Relaxed structures: Cs4KCuO2Se

In Cs4KCuO2Se, every Se atom was replaced by S or Te. Each began in the structure of Cs4KCuO2Se, and the atoms and the lattice relaxed within its symmetry.

Cs4KCuO2Se (P4/mmm), relaxed in r2SCAN (VASP):
{"group": "P4/mmm", "cell": {"a": 5.959, "c": 8.778}, "sites": [["Cs", "4i", 0, 0.5, 0.2592], ["Cu", "1b", 0, 0, 0.5], ["K", "1a", 0, 0, 0], ["O", "2g", 0, 0, 0.2952], ["Se", "1c", 0.5, 0.5, 0]]}

Cs4KCuO2Se (P4/mmm), relaxed in PBEsol (VASP):
{"group": "P4/mmm", "cell": {"a": 5.876, "c": 8.718}, "sites": [["Cs", "4i", 0, 0.5, 0.2584], ["Cu", "1b", 0, 0, 0.5], ["K", "1a", 0, 0, 0], ["O", "2g", 0, 0, 0.2945], ["Se", "1c", 0.5, 0.5, 0]]}

Cs4KCuO2Se (P4/mmm), relaxed in LAK (VASP):
{"group": "P4/mmm", "cell": {"a": 6.012, "c": 8.847}, "sites": [["Cs", "4i", 0, 0.5, 0.2561], ["Cu", "1b", 0, 0, 0.5], ["K", "1a", 0, 0, 0], ["O", "2g", 0, 0, 0.2942], ["Se", "1c", 0.5, 0.5, 0]]}

Cs4KCuO2Se (P4/mmm), relaxed in SCAN+rVV10 (VASP):
{"group": "P4/mmm", "cell": {"a": 5.91, "c": 8.725}, "sites": [["Cs", "4i", 0, 0.5, 0.259], ["Cu", "1b", 0, 0, 0.5], ["K", "1a", 0, 0, 0], ["O", "2g", 0, 0, 0.2951], ["Se", "1c", 0.5, 0.5, 0]]}

Cs4KCuO2S (P4/mmm), unstable to distortion according to a learned potential, relaxed in r2SCAN (VASP):
{"group": "P4/mmm", "cell": {"a": 5.908, "c": 8.722}, "sites": [["Cs", "4i", 0, 0.5, 0.252], ["Cu", "1b", 0, 0, 0.5], ["K", "1a", 0, 0, 0], ["O", "2g", 0, 0, 0.2941], ["S", "1c", 0.5, 0.5, 0]]}

Cs4KCuO2S (P4/mmm), unstable to distortion according to a learned potential, relaxed in PBEsol (VASP):
{"group": "P4/mmm", "cell": {"a": 5.826, "c": 8.665}, "sites": [["Cs", "4i", 0, 0.5, 0.2511], ["Cu", "1b", 0, 0, 0.5], ["K", "1a", 0, 0, 0], ["O", "2g", 0, 0, 0.2935], ["S", "1c", 0.5, 0.5, 0]]}

Cs4KCuO2S (P4/mmm), unstable to distortion according to a learned potential, relaxed in SCAN+rVV10 (VASP):
{"group": "P4/mmm", "cell": {"a": 5.855, "c": 8.67}, "sites": [["Cs", "4i", 0, 0.5, 0.2513], ["Cu", "1b", 0, 0, 0.5], ["K", "1a", 0, 0, 0], ["O", "2g", 0, 0, 0.294], ["S", "1c", 0.5, 0.5, 0]]}

Cs4KCuO2Te (P4/mmm), relaxed in r2SCAN (VASP):
{"group": "P4/mmm", "cell": {"a": 6.043, "c": 8.931}, "sites": [["Cs", "4i", 0, 0.5, 0.2717], ["Cu", "1b", 0, 0, 0.5], ["K", "1a", 0, 0, 0], ["O", "2g", 0, 0, 0.2982], ["Te", "1c", 0.5, 0.5, 0]]}

Cs4KCuO2Te (P4/mmm), relaxed in PBEsol (VASP):
{"group": "P4/mmm", "cell": {"a": 5.956, "c": 8.85}, "sites": [["Cs", "4i", 0, 0.5, 0.2706], ["Cu", "1b", 0, 0, 0.5], ["K", "1a", 0, 0, 0], ["O", "2g", 0, 0, 0.2971], ["Te", "1c", 0.5, 0.5, 0]]}

Cs4KCuO2Te (P4/mmm), relaxed in LAK (VASP):
{"group": "P4/mmm", "cell": {"a": 6.118, "c": 8.956}, "sites": [["Cs", "4i", 0, 0.5, 0.2698], ["Cu", "1b", 0, 0, 0.5], ["K", "1a", 0, 0, 0], ["O", "2g", 0, 0, 0.2962], ["Te", "1c", 0.5, 0.5, 0]]}

Cs4KCuO2Te (P4/mmm), relaxed in SCAN+rVV10 (VASP):
{"group": "P4/mmm", "cell": {"a": 5.981, "c": 8.89}, "sites": [["Cs", "4i", 0, 0.5, 0.2724], ["Cu", "1b", 0, 0, 0.5], ["K", "1a", 0, 0, 0], ["O", "2g", 0, 0, 0.2983], ["Te", "1c", 0.5, 0.5, 0]]}

Cs4KCuO2Te (P4/mmm), held on the lattice of Cs4KCuO2Se, relaxed in r2SCAN (VASP):
{"group": "P4/mmm", "cell": {"a": 5.959, "c": 8.779}, "sites": [["Cs", "4i", 0, 0.5, 0.2726], ["Cu", "1b", 0, 0, 0.5], ["K", "1a", 0, 0, 0], ["O", "2g", 0, 0, 0.2957], ["Te", "1c", 0.5, 0.5, 0]]}

Cs4KCuO2Te (P4/mmm), held on the lattice of Cs4KCuO2Se, relaxed in PBEsol (VASP):
{"group": "P4/mmm", "cell": {"a": 5.876, "c": 8.718}, "sites": [["Cs", "4i", 0, 0.5, 0.2715], ["Cu", "1b", 0, 0, 0.5], ["K", "1a", 0, 0, 0], ["O", "2g", 0, 0, 0.295], ["Te", "1c", 0.5, 0.5, 0]]}

Cs4KCuO2Te (P4/mmm), held on the lattice of Cs4KCuO2Se, relaxed in SCAN+rVV10 (VASP):
{"group": "P4/mmm", "cell": {"a": 5.91, "c": 8.725}, "sites": [["Cs", "4i", 0, 0.5, 0.2729], ["Cu", "1b", 0, 0, 0.5], ["K", "1a", 0, 0, 0], ["O", "2g", 0, 0, 0.2955], ["Te", "1c", 0.5, 0.5, 0]]}

Cs4KCuO2Te (P4/mmm), held on the lattice of Cs4KCuO2Se, relaxed in HSE06 (VASP):
{"group": "P4/mmm", "cell": {"a": 5.96, "c": 8.834}, "sites": [["Cs", "4i", 0, 0.5, 0.2703], ["Cu", "1b", 0, 0, 0.5], ["K", "1a", 0, 0, 0], ["O", "2g", 0, 0, 0.2964], ["Te", "1c", 0.5, 0.5, 0]]}
